Relaxed structures: In3AlN4

Films of In3AlN4 with (11-20) faces were cut to different thicknesses. Each has the bulk's composition, and bare surfaces. Indices refer to the conventional cell of the ordered crystal (P3m1). The in-plane lattice was held at the bulk's, and all atoms relaxed.

The (11-20) surface of In3AlN4 (P3m1), 3.4 Å film, relaxed in PBEsol (Quantum ESPRESSO):
16
Lattice="11.1712 0 0 0 5.9222 0 0 0 14.7125" pbc="T T F"
N 7.6 1.094 6.383
N 10.419 4.86 6.368
N 4.662 4.963 6.535
In 5.604 0.838 6.754
N 2.17 0.865 6.823
In 8.439 5.181 6.793
In 0.155 0.695 6.917
Al 2.955 5.193 7.041
Al 2.955 2.232 7.671
In 0.155 3.656 7.795
In 8.439 2.22 7.92
N 2.17 3.826 7.89
In 5.604 3.799 7.958
N 4.662 2.002 8.178
N 10.419 1.899 8.344
N 7.6 4.055 8.33

The (11-20) surface of In3AlN4 (P3m1), 5.1 Å film, relaxed in PBEsol (Quantum ESPRESSO):
24
Lattice="11.1712 0 0 0 5.9222 0 0 0 16.425" pbc="T T F"
N 7.589 1.085 6.371
N 4.65 4.879 6.45
N 10.522 4.86 6.37
In 0.212 0.813 6.613
In 5.548 0.812 6.572
In 8.486 5.147 6.574
N 2.257 0.935 6.71
Al 2.917 5.152 6.855
N 10.457 1.946 8.213
Al 2.81 1.991 8.213
N 4.711 1.955 8.213
In 8.287 2.002 8.213
In 0.04 3.93 8.213
N 2.255 3.926 8.213
In 5.464 3.93 8.213
N 7.622 4.018 8.213
Al 2.917 5.152 9.57
N 2.257 0.935 9.715
In 0.212 0.813 9.812
In 5.548 0.812 9.853
In 8.486 5.147 9.851
N 4.65 4.879 9.975
N 7.589 1.085 10.054
N 10.522 4.86 10.055

The (11-20) surface of In3AlN4 (P3m1), 8.6 Å film, relaxed in PBEsol (Quantum ESPRESSO):
40
Lattice="11.1712 0 0 0 5.9222 0 0 0 19.85" pbc="T T F"
N 7.579 1.06 6.321
N 10.538 4.862 6.319
N 4.622 4.892 6.451
In 8.504 5.141 6.547
In 0.219 0.803 6.634
In 5.542 0.809 6.579
N 2.237 0.904 6.89
Al 2.94 5.154 7.035
In 8.324 1.988 8.104
In 0.08 3.944 8.132
In 5.491 3.938 8.135
N 7.638 3.999 8.137
N 4.719 1.97 8.181
N 10.478 1.969 8.16
Al 2.827 1.994 8.296
N 2.274 3.919 8.323
In 0.119 1.006 9.925
N 2.319 1.002 9.925
In 5.481 0.977 9.925
N 7.637 1.04 9.925
Al 2.816 4.941 9.925
N 4.712 4.907 9.925
N 10.538 4.923 9.925
In 8.379 4.956 9.925
N 2.274 3.919 11.527
Al 2.827 1.994 11.554
N 4.719 1.97 11.669
In 8.324 1.988 11.746
N 10.478 1.969 11.69
In 0.08 3.944 11.718
In 5.491 3.938 11.715
N 7.638 3.999 11.713
Al 2.94 5.154 12.815
N 2.237 0.904 12.96
In 0.219 0.803 13.216
In 5.542 0.809 13.271
In 8.504 5.141 13.303
N 4.622 4.892 13.399
N 7.579 1.06 13.529
N 10.538 4.862 13.531
